Relaxed structures: MgGa2O4

The crystal structure of MgGa2O4 was changed from R3m to Imma or Fd-3m. The composition was held, and the atoms and the lattice relaxed within each structure's symmetry.

MgGa2O4 (R3m), relaxed in PBE (SIESTA):
{"group": "R3m", "cell": {"a": 5.995, "c": 14.639}, "sites": [["Ga", "3a", 0, 0, 0.1193], ["Ga", "9b", 0.171, 0.342, 0.3319], ["Mg", "3a", 0, 0, 0.502], ["Mg", "3a", 0, 0, 0.8792], ["O", "3a", 0, 0, 0.2551], ["O", "3a", 0, 0, 0.7422], ["O", "9b", 0.025, 0.5125, 0.2573], ["O", "9b", 0.1763, 0.3525, 0.0783]]}

MgGa2O4 (Imma), relaxed in PBE (SIESTA):
{"group": "Imma", "cell": {"a": 5.926, "b": 6.008, "c": 8.394}, "sites": [["Ga", "4b", 0, 0, 0.5], ["Ga", "4e", 0, 0.25, 0.864], ["Mg", "4c", 0.25, 0.25, 0.25], ["O", "8h", 0, 0.011, 0.2622], ["O", "8i", 0.2358, 0.25, 0.4989]]}
